Relaxed structures: HfC

A uniaxial stress strained HfC along [001]. Positive strain is tensile. The atoms and the rest of the lattice relaxed, so that the only stress is the imposed one.

HfC (Fm-3m), -3% uniaxial strain along [001], relaxed in PBEsol (our DFT code):
{"group": "I4/mmm", "cell": {"a": 3.274, "c": 4.469}, "sites": [["C", "2b", 0, 0, 0.5], ["Hf", "2a", 0, 0, 0]]}

HfC (Fm-3m), -3% uniaxial strain along [001], relaxed in PBE (VASP):
{"group": "I4/mmm", "cell": {"a": 3.304, "c": 4.508}, "sites": [["C", "2b", 0, 0, 0.5], ["Hf", "2a", 0, 0, 0]]}

HfC (Fm-3m), -1.5% uniaxial strain along [001], relaxed in PBEsol (our DFT code):
{"group": "I4/mmm", "cell": {"a": 3.266, "c": 4.538}, "sites": [["C", "2b", 0, 0, 0.5], ["Hf", "2a", 0, 0, 0]]}

HfC (Fm-3m), -1.5% uniaxial strain along [001], relaxed in PBE (VASP):
{"group": "I4/mmm", "cell": {"a": 3.295, "c": 4.577}, "sites": [["C", "2b", 0, 0, 0.5], ["Hf", "2a", 0, 0, 0]]}

HfC (Fm-3m), +1.5% uniaxial strain along [001], relaxed in PBEsol (our DFT code):
{"group": "I4/mmm", "cell": {"a": 3.25, "c": 4.676}, "sites": [["C", "2b", 0, 0, 0.5], ["Hf", "2a", 0, 0, 0]]}

HfC (Fm-3m), +1.5% uniaxial strain along [001], relaxed in PBE (VASP):
{"group": "I4/mmm", "cell": {"a": 3.278, "c": 4.717}, "sites": [["C", "2b", 0, 0, 0.5], ["Hf", "2a", 0, 0, 0]]}

HfC (Fm-3m), +3% uniaxial strain along [001], relaxed in PBEsol (our DFT code):
{"group": "I4/mmm", "cell": {"a": 3.243, "c": 4.745}, "sites": [["C", "2b", 0, 0, 0.5], ["Hf", "2a", 0, 0, 0]]}

HfC (Fm-3m), +3% uniaxial strain along [001], relaxed in PBE (VASP):
{"group": "I4/mmm", "cell": {"a": 3.27, "c": 4.786}, "sites": [["C", "2b", 0, 0, 0.5], ["Hf", "2a", 0, 0, 0]]}

HfC (Fm-3m), +3% uniaxial strain along [001], relaxed in r2SCAN (our DFT code):
{"group": "I4/mmm", "cell": {"a": 3.265, "c": 4.78}, "sites": [["C", "2b", 0, 0, 0.5], ["Hf", "2a", 0, 0, 0]]}

HfC (Fm-3m), +3% uniaxial strain along [001], other dimensions held, relaxed in PBEsol (our DFT code):
{"group": "I4/mmm", "cell": {"a": 3.258, "c": 4.745}, "sites": [["C", "2b", 0, 0, 0.5], ["Hf", "2a", 0, 0, 0]]}

HfC (Fm-3m), +3% uniaxial strain along [001], other dimensions held, relaxed in PBE (VASP):
{"group": "I4/mmm", "cell": {"a": 3.286, "c": 4.786}, "sites": [["C", "2b", 0, 0, 0.5], ["Hf", "2a", 0, 0, 0]]}
